Relaxed structures: GaAl4P2As3

Films of GaAl4P2As3 with (100) faces were cut to different thicknesses. Each has the bulk's composition, and bare surfaces. Indices refer to the conventional cell of the ordered crystal (I-4m2). The in-plane lattice was held at the bulk's, and all atoms relaxed.

GaAl4P2As3 (I-4m2), relaxed in HSE06:
{"group": "I-4m2", "cell": {"a": 3.959, "c": 27.975}, "sites": [["Al", "4e", 0, 0, 0.0958], ["Al", "4e", 0, 0, 0.3015], ["As", "2d", 0, 0.5, 0.75], ["As", "4f", 0, 0.5, 0.1471], ["Ga", "2b", 0, 0, 0.5], ["P", "4f", 0, 0.5, 0.5481]]}

The (100) surface of GaAl4P2As3 (I-4m2), 4.0 Å film, relaxed in HSE06:
20
Lattice="3.9587 0 0 0 27.9752 0 0 0 14.9759" pbc="T T F"
As 0 9.727 5.806
As 0 4.761 5.95
As 0 21.299 6.246
Al 1.979 10.733 6.757
P 0 26.501 6.785
P 0 15.797 6.981
Al 1.979 5.587 7.073
Al 0 2.726 7.2
Ga 1.979 27.605 7.322
Al 1.979 22.133 7.379
Al 0 8.146 7.597
Ga 0 13.618 7.654
Al 1.979 16.714 7.776
Al 0 19.575 7.903
P 1.979 1.809 7.995
P 1.979 12.514 8.191
Al 0 24.72 8.219
As 1.979 7.311 8.73
As 1.979 18.749 9.026
As 1.979 23.715 9.169

The (100) surface of GaAl4P2As3 (I-4m2), 4.0 Å film, relaxed in PBEsol:
20
Lattice="3.9517 0 0 0 27.9119 0 0 0 14.9759" pbc="T T F"
As 0 9.67 5.791
As 0 4.81 5.983
As 0 21.29 6.177
Al 1.976 10.656 6.779
P 0 26.433 6.794
P 0 15.765 6.99
Al 0 2.738 7.188
Al 1.976 5.593 7.155
Ga 1.976 27.531 7.34
Al 1.976 22.051 7.381
Al 0 8.095 7.594
Ga 0 13.575 7.636
Al 1.976 16.694 7.788
Al 0 19.549 7.821
P 1.976 1.809 7.986
P 1.976 12.477 8.182
Al 0 24.612 8.197
As 1.976 7.334 8.799
As 1.976 18.766 8.993
As 1.976 23.625 9.185

The (100) surface of GaAl4P2As3 (I-4m2), 4.0 Å film, relaxed in r2SCAN:
20
Lattice="3.9558 0 0 0 27.9507 0 0 0 14.9759" pbc="T T F"
As 0 9.703 5.816
As 0 4.769 5.974
As 0 21.287 6.228
Al 1.978 10.716 6.746
P 0 26.475 6.801
P 0 15.776 6.997
Al 1.978 5.596 7.088
Al 0 2.725 7.199
Ga 1.978 27.575 7.326
Al 1.978 22.122 7.352
Al 0 8.146 7.624
Ga 0 13.599 7.65
Al 1.978 16.7 7.777
Al 0 19.571 7.887
P 1.978 1.8 7.979
P 1.978 12.5 8.175
Al 0 24.691 8.23
As 1.978 7.311 8.748
As 1.978 18.744 9.001
As 1.978 23.678 9.16

The (100) surface of GaAl4P2As3 (I-4m2), 5.9 Å film, relaxed in HSE06:
30
Lattice="3.9587 0 0 0 27.9752 0 0 0 16.9517" pbc="T T F"
As 0 4.13 6.253
As 0 9.853 6.254
P 0 15.328 6.348
As 0 20.941 6.253
P 0 26.65 6.372
Al 1.979 5.358 6.863
Al 1.979 11.073 6.879
Al 1.979 16.464 6.851
Al 1.979 22.172 6.859
Ga 1.979 27.798 6.904
P 1.979 1.596 8.476
Al 0 2.972 8.476
As 1.979 7.205 8.476
Al 0 8.695 8.476
P 1.979 12.808 8.476
Ga 0 14.19 8.476
As 1.979 18.301 8.476
Al 0 19.788 8.476
As 1.979 24.014 8.476
Al 0 25.495 8.476
Ga 1.979 27.798 10.048
Al 1.979 5.358 10.089
Al 1.979 11.073 10.073
Al 1.979 16.464 10.1
Al 1.979 22.172 10.093
P 0 15.328 10.604
P 0 26.65 10.58
As 0 4.13 10.698
As 0 9.853 10.698
As 0 20.941 10.699

The (100) surface of GaAl4P2As3 (I-4m2), 5.9 Å film, relaxed in PBEsol:
30
Lattice="3.9517 0 0 0 27.9119 0 0 0 16.9517" pbc="T T F"
As 0 4.106 6.242
As 0 9.822 6.241
As 0 20.886 6.241
P 0 15.273 6.34
P 0 26.591 6.359
Al 1.976 5.335 6.881
Al 1.976 11.044 6.894
Al 1.976 16.416 6.868
Al 1.976 22.117 6.877
Ga 1.976 27.729 6.922
P 1.976 1.599 8.476
Al 0 2.98 8.476
As 1.976 7.202 8.476
Al 0 8.7 8.476
P 1.976 12.796 8.476
Ga 0 14.174 8.476
As 1.976 18.271 8.476
Al 0 19.766 8.476
As 1.976 23.978 8.476
Al 0 25.466 8.476
Ga 1.976 27.729 10.03
Al 1.976 5.335 10.07
Al 1.976 11.044 10.058
Al 1.976 16.416 10.084
Al 1.976 22.117 10.075
P 0 15.273 10.612
P 0 26.591 10.593
As 0 4.106 10.71
As 0 9.822 10.71
As 0 20.886 10.711

The (100) surface of GaAl4P2As3 (I-4m2), 5.9 Å film, relaxed in r2SCAN:
30
Lattice="3.9558 0 0 0 27.9507 0 0 0 16.9517" pbc="T T F"
As 0 4.129 6.257
As 0 9.85 6.258
P 0 15.311 6.348
As 0 20.925 6.257
P 0 26.63 6.373
Al 1.978 16.448 6.845
Al 1.978 5.356 6.856
Al 1.978 11.069 6.871
Al 1.978 22.154 6.852
Ga 1.978 27.77 6.907
P 1.978 1.59 8.476
Al 0 2.966 8.476
As 1.978 7.196 8.476
Al 0 8.685 8.476
P 1.978 12.799 8.476
Ga 0 14.178 8.476
As 1.978 18.278 8.476
Al 0 19.764 8.476
As 1.978 23.989 8.476
Al 0 25.469 8.476
Ga 1.978 27.77 10.045
Al 1.978 5.356 10.096
Al 1.978 11.069 10.08
Al 1.978 16.448 10.107
Al 1.978 22.154 10.099
P 0 15.311 10.603
P 0 26.63 10.578
As 0 4.129 10.695
As 0 9.85 10.693
As 0 20.925 10.695

The (100) surface of GaAl4P2As3 (I-4m2), 7.9 Å film, relaxed in HSE06:
40
Lattice="3.9587 0 0 0 27.9752 0 0 0 18.9276" pbc="T T F"
As 0 20.891 6.149
As 0 4.186 6.217
As 0 9.896 6.339
P 0 26.687 6.251
P 0 15.237 6.442
Al 1.979 22.067 6.868
Ga 1.979 27.769 6.908
Al 1.979 5.329 6.987
Al 1.979 16.347 7.007
Al 1.979 11.029 7.122
Al 0 25.399 8.225
Al 0 2.891 8.307
Al 0 19.687 8.292
P 1.979 1.545 8.449
Al 0 8.601 8.427
As 1.979 23.948 8.391
Ga 0 14.098 8.519
As 1.979 18.241 8.51
As 1.979 7.145 8.588
P 1.979 12.748 8.697
P 0 26.736 10.231
As 0 21.133 10.34
Ga 1.979 0.11 10.408
As 0 4.253 10.418
As 0 9.96 10.537
P 0 15.532 10.479
Al 1.979 22.589 10.501
Al 1.979 5.7 10.635
Al 1.979 16.878 10.62
Al 1.979 11.411 10.703
Al 0 25.017 11.805
Al 0 2.36 11.92
Al 0 19.316 11.941
Ga 0 13.781 12.019
Al 0 8.08 12.059
P 1.979 1.249 12.485
As 1.979 23.883 12.588
P 1.979 12.699 12.676
As 1.979 18.173 12.71
As 1.979 6.903 12.779

The (100) surface of GaAl4P2As3 (I-4m2), 7.9 Å film, relaxed in PBEsol:
40
Lattice="3.9517 0 0 0 27.9119 0 0 0 18.9276" pbc="T T F"
As 0 20.818 6.131
As 0 4.186 6.203
P 0 26.638 6.219
As 0 9.878 6.346
P 0 15.165 6.462
Al 1.976 21.991 6.883
Ga 1.976 27.704 6.909
Al 1.976 5.316 7.017
Al 1.976 16.281 7.05
Al 1.976 11.004 7.165
Al 0 25.353 8.195
Al 0 2.896 8.292
Al 0 19.646 8.288
P 1.976 1.549 8.434
Al 0 8.603 8.443
As 1.976 23.902 8.37
As 1.976 18.2 8.523
As 1.976 7.145 8.607
Ga 0 14.069 8.553
P 1.976 12.731 8.734
P 0 26.687 10.194
As 0 21.101 10.32
Ga 1.976 0.113 10.374
As 0 4.244 10.405
P 0 15.505 10.494
Al 1.976 22.559 10.485
Al 1.976 5.69 10.639
As 0 9.946 10.557
Al 1.976 16.852 10.636
Al 1.976 11.397 10.732
Al 0 24.96 11.762
Al 0 2.325 11.877
Al 0 19.272 11.911
Al 0 8.035 12.045
Ga 0 13.748 12.019
P 1.976 1.209 12.465
As 1.976 23.834 12.581
P 1.976 12.682 12.709
As 1.976 18.142 12.725
As 1.976 6.862 12.797

The (100) surface of GaAl4P2As3 (I-4m2), 7.9 Å film, relaxed in r2SCAN:
40
Lattice="3.9558 0 0 0 27.9507 0 0 0 18.9276" pbc="T T F"
As 0 4.192 6.22
As 0 20.864 6.153
P 0 26.671 6.245
As 0 9.892 6.358
P 0 15.209 6.458
Al 1.978 22.047 6.847
Ga 1.978 27.748 6.898
Al 1.978 5.338 6.972
Al 1.978 16.325 7.007
Al 1.978 11.032 7.118
Al 0 25.373 8.214
Al 0 2.891 8.304
Al 0 19.664 8.296
P 1.978 1.543 8.435
Al 0 8.595 8.441
As 1.978 23.924 8.37
Ga 0 14.083 8.538
As 1.978 18.218 8.505
As 1.978 7.139 8.587
P 1.978 12.736 8.707
P 0 26.712 10.221
As 0 21.114 10.341
Ga 1.978 0.108 10.39
As 0 4.242 10.422
P 0 15.518 10.492
Al 1.978 22.57 10.486
Al 1.978 5.688 10.632
As 0 9.948 10.558
Al 1.978 16.866 10.624
Al 1.978 11.398 10.714
Al 0 25.007 11.81
Al 0 2.349 11.921
Ga 0 13.773 12.03
Al 0 19.314 11.955
Al 0 8.071 12.08
P 1.978 1.233 12.47
As 1.978 23.868 12.57
P 1.978 12.696 12.683
As 1.978 18.167 12.707
As 1.978 6.889 12.775
